Relaxed structures: MgSiN2

Biaxial strain was applied to MgSiN2 in the (001) plane. Positive strain is tensile. Indices refer to the conventional cell of the ordered crystal (I-42d). The atoms and the rest of the lattice relaxed, so that the only stress is the imposed one.

MgSiN2 (I-42d), relaxed in LAK (VASP):
{"group": "I-42d", "cell": {"a": 4.581, "c": 8.081}, "sites": [["Mg", "4a", 0, 0, 0], ["N", "8d", 0.1878, 0.75, 0.625], ["Si", "4b", 0, 0, 0.5]]}

MgSiN2 (I-42d), -2.4% biaxial strain in the (001) plane, relaxed in PBEsol (VASP):
{"group": "I-42d", "cell": {"a": 4.498, "c": 8.289}, "sites": [["Mg", "4a", 0, 0, 0], ["N", "8d", 0.1896, 0.75, 0.625], ["Si", "4b", 0, 0, 0.5]]}

MgSiN2 (I-42d), -2.4% biaxial strain in the (001) plane, relaxed in LAK (VASP):
{"group": "I-42d", "cell": {"a": 4.471, "c": 8.343}, "sites": [["Mg", "4a", 0, 0, 0], ["N", "8d", 0.1896, 0.75, 0.625], ["Si", "4b", 0, 0, 0.5]]}

MgSiN2 (I-42d), -1.2% biaxial strain in the (001) plane, relaxed in PBEsol (VASP):
{"group": "I-42d", "cell": {"a": 4.553, "c": 8.145}, "sites": [["Mg", "4a", 0, 0, 0], ["N", "8d", 0.1888, 0.75, 0.625], ["Si", "4b", 0, 0, 0.5]]}

MgSiN2 (I-42d), -1.2% biaxial strain in the (001) plane, relaxed in LAK (VASP):
{"group": "I-42d", "cell": {"a": 4.526, "c": 8.215}, "sites": [["Mg", "4a", 0, 0, 0], ["N", "8d", 0.1887, 0.75, 0.625], ["Si", "4b", 0, 0, 0.5]]}

MgSiN2 (I-42d), +1.2% biaxial strain in the (001) plane, relaxed in PBEsol (VASP):
{"group": "I-42d", "cell": {"a": 4.664, "c": 7.837}, "sites": [["Mg", "4a", 0, 0, 0], ["N", "8d", 0.1875, 0.75, 0.625], ["Si", "4b", 0, 0, 0.5]]}

MgSiN2 (I-42d), +1.2% biaxial strain in the (001) plane, relaxed in LAK (VASP):
{"group": "I-42d", "cell": {"a": 4.636, "c": 7.942}, "sites": [["Mg", "4a", 0, 0, 0], ["N", "8d", 0.1869, 0.75, 0.625], ["Si", "4b", 0, 0, 0.5]]}

MgSiN2 (I-42d), +2.4% biaxial strain in the (001) plane, relaxed in PBEsol (VASP):
{"group": "I-42d", "cell": {"a": 4.719, "c": 7.677}, "sites": [["Mg", "4a", 0, 0, 0], ["N", "8d", 0.1868, 0.75, 0.625], ["Si", "4b", 0, 0, 0.5]]}

MgSiN2 (I-42d), +2.4% biaxial strain in the (001) plane, relaxed in LAK (VASP):
{"group": "I-42d", "cell": {"a": 4.691, "c": 7.8}, "sites": [["Mg", "4a", 0, 0, 0], ["N", "8d", 0.186, 0.75, 0.625], ["Si", "4b", 0, 0, 0.5]]}

MgSiN2 (I-42d), +2.4% biaxial strain in the (001) plane, other dimensions held, relaxed in PBEsol (VASP):
{"group": "I-42d", "cell": {"a": 4.719, "c": 7.994}, "sites": [["Mg", "4a", 0, 0, 0], ["N", "8d", 0.1843, 0.75, 0.625], ["Si", "4b", 0, 0, 0.5]]}

MgSiN2 (I-42d), +2.4% biaxial strain in the (001) plane, other dimensions held, relaxed in LAK (VASP):
{"group": "I-42d", "cell": {"a": 4.691, "c": 8.081}, "sites": [["Mg", "4a", 0, 0, 0], ["N", "8d", 0.1842, 0.75, 0.625], ["Si", "4b", 0, 0, 0.5]]}
